Relaxed structures: KF

Hydrostatic pressure was applied to KF. The atoms and the lattice relaxed at each pressure.

KF (Fm-3m), at 2.5 GPa, relaxed in r2SCAN (VASP):
{"group": "Fm-3m", "cell": {"a": 5.212}, "sites": [["F", "4b", 0, 0, 0.5], ["K", "4a", 0, 0, 0]]}

KF (Fm-3m), at 2.5 GPa, relaxed in PBEsol (Quantum ESPRESSO):
{"group": "Fm-3m", "cell": {"a": 5.192}, "sites": [["F", "4b", 0, 0, 0.5], ["K", "4a", 0, 0, 0]]}

KF (Fm-3m), at 5 GPa, relaxed in r2SCAN (VASP):
{"group": "Fm-3m", "cell": {"a": 5.132}, "sites": [["F", "4b", 0, 0, 0.5], ["K", "4a", 0, 0, 0]]}

KF (Fm-3m), at 5 GPa, relaxed in PBEsol (Quantum ESPRESSO):
{"group": "Fm-3m", "cell": {"a": 5.108}, "sites": [["F", "4b", 0, 0, 0.5], ["K", "4a", 0, 0, 0]]}

KF (Fm-3m), at 7.5 GPa, relaxed in r2SCAN (VASP):
{"group": "Fm-3m", "cell": {"a": 5.066}, "sites": [["F", "4b", 0, 0, 0.5], ["K", "4a", 0, 0, 0]]}

KF (Fm-3m), at 7.5 GPa, relaxed in PBEsol (Quantum ESPRESSO):
{"group": "Fm-3m", "cell": {"a": 5.04}, "sites": [["F", "4b", 0, 0, 0.5], ["K", "4a", 0, 0, 0]]}

KF (Fm-3m), at 10 GPa, relaxed in r2SCAN (VASP):
{"group": "Fm-3m", "cell": {"a": 5.011}, "sites": [["F", "4b", 0, 0, 0.5], ["K", "4a", 0, 0, 0]]}
